Trigonal ScNi3PtAu from first principles

ScNi3PtAu was derived from ScNi4Au (F-43m) by replacing 25% of the Ni by Pt in an ordered pattern.

We optimised the atoms and lattice with plane-wave r2SCAN, keeping the symmetry. For comparison we relaxed it with the hybrid HSE06 and PBEsol.

Computing times, on virtual CPUs of a shared AMD EPYC server
Method | k-points | One run
r2SCAN | 10×10×10 | 1.8 min on 1 CPU
PBEsol | 10×10×10 | 66 s on 1 CPU
r2SCAN+rVV10 | 10×10×10 | 59 s on 1 CPU
HSE06 | 8×8×8 | 2 min on 6 CPUs
One run is the wall time to compute the 6-atom cell from scratch, at fixed geometry with those k-points, plus any analysis of its bands, orbitals and charges, which differs between methods.

The properties listed below are for a state with no moment on Ni. HSE06 tends to make a metal's bands too wide and its moments too large, so a GGA is often nearer to measurement. The density of states is a broadened average over interpolated bands, and can be 20% or more from the value at the Fermi level itself.

{"space_group": "R3m (No. 160, hexagonal axes)", "abc_angstrom": [4.834, 4.834, 12.4], "angles": [90, 90, 120], "sites": [["Sc", "3a", 0, 0, 0.0004], ["Pt", "3a", 0, 0, 0.6279], ["Ni", "9b", 0.0019, 0.5009, 0.1273], ["Au", "3a", 0, 0, 0.2398]]}

Property | Method and value
Formation energy (eV/atom) | r2SCAN gives −0.490, HSE06 gives −0.465, PBEsol gives −0.497
Volume per atom (Å³) | r2SCAN gives 13.94, HSE06 gives 13.95, PBEsol gives 13.72
Bulk modulus (GPa) | r2SCAN gives 184, PBEsol gives 192
Density of states within 0.4 eV of E_F (states/eV per atom) | r2SCAN gives 0.88, HSE06 gives 0.49, PBEsol gives 0.99
Shear modulus (GPa) | r2SCAN gives 80, PBEsol gives 85
Debye temperature from elasticity (K) | r2SCAN gives 355, PBEsol gives 365

It has no band gap in r2SCAN, and the states at the Fermi level are mainly Ni d. It has none in HSE06 either.

At 0 K, PBEsol finds no imaginary vibration at the zone centre.